Relaxed structures: Sr3Al3Si2TaO14

One point defect at a time was put into Sr3Al3Si2TaO14: O vacancy (next to 1 Al and 1 Ta); O interstitial. The perfect cell has 46 atoms. Its lattice was held, and the atoms relaxed.

A neutral O vacancy (next to 1 Al and 1 Ta) in Sr3Al3Si2TaO14 (P321), 46-atom cell, relaxed in PBEsol:
45
Lattice="8.1993 0 0 -4.0997 7.1008 0 0 0 10.0079" pbc="T T T"
Sr 3.524 0.029 0.012
Sr -1.753 3.036 0.002
Sr 2.344 4.056 0.011
Ta -4.063 7.051 0
O -0.018 4.727 1.027
O 2.804 6.259 1.195
O -2.664 6.384 1.186
O 5.03 1.181 1.7
O 2.592 2.156 1.677
O 4.665 3.775 1.692
Al 0.932 1.729 2.346
Si 4.079 2.372 2.354
Al 6.112 0.013 2.521
Al 5.14 5.287 2.527
Si -0.005 4.709 2.636
O 0.55 3.291 3.259
O -1.499 4.934 3.314
O 0.927 5.909 3.289
O 1.384 0.7 3.787
O 3.986 5.512 3.836
O 6.822 0.861 3.889
O 4.092 2.373 3.958
Ta 0.014 0.015 5.006
Sr 3.5 0.012 4.978
Sr -1.736 3.03 4.996
Sr 2.33 4.062 4.978
O 0.006 4.75 6.055
O -0.104 1.591 6.212
O 2.822 6.195 6.233
O -2.649 6.424 6.202
O 5.031 1.155 6.704
O 2.605 2.173 6.703
O 4.698 3.752 6.672
Si 4.113 2.365 7.349
Al 6.131 0.003 7.523
Al 1.052 1.833 7.52
Al 5.15 5.275 7.47
Si 0.002 4.755 7.661
O 0.585 3.358 8.324
O -1.506 4.935 8.316
O 0.921 5.953 8.334
O 4.007 5.513 8.806
O 1.425 0.77 8.889
O 6.897 0.881 8.874
O 4.121 2.387 8.957

A neutral O interstitial in Sr3Al3Si2TaO14 (P321), 46-atom cell, relaxed in PBEsol:
47
Lattice="8.1993 0 0 -4.0997 7.1008 0 0 0 10.0079" pbc="T T T"
Ta 0.013 0.044 0.015
O -0.081 4.745 1.033
O 2.74 6.231 1.117
O -0.146 1.624 1.228
O -2.67 6.526 1.261
O 4.954 1.212 1.656
O 2.58 2.278 1.697
O 4.69 3.838 1.681
Si 4.091 2.449 2.335
Al 6.029 0.001 2.37
Al 1.05 1.872 2.504
Al -3.068 5.353 2.515
Si -0.05 4.755 2.636
O 0.877 5.977 3.234
O 0.566 3.39 3.329
O -1.531 4.966 3.341
O 6.947 1.075 3.528
O 1.45 0.792 3.847
O 3.924 5.655 3.781
O 4.121 2.464 3.942
O 6.296 0.556 4.756
Ta 0.071 0.066 5.043
Sr 3.575 0.086 4.97
Sr 2.368 4.138 5.019
Sr -1.719 3.128 5.054
O 0.103 4.838 6.059
O -2.602 6.407 6.093
O -0.02 1.687 6.153
O 3.149 6.123 6.551
O 2.607 2.266 6.726
O 4.743 3.744 6.733
O 4.96 1.093 6.84
Si 4.105 2.381 7.411
Al 4.994 5.384 7.444
Al 1.054 1.909 7.521
Al 2.042 7.072 7.584
Si -0.028 4.807 7.664
O -1.545 5.061 8.237
O 0.482 3.38 8.335
O 0.96 5.914 8.398
O 1.404 0.759 8.806
O 6.89 0.924 8.854
O 4.06 2.415 9.013
O 4.093 5.501 8.972
Sr 3.466 0.034 9.969
Sr -1.773 3.113 9.953
Sr 2.32 4.112 9.984
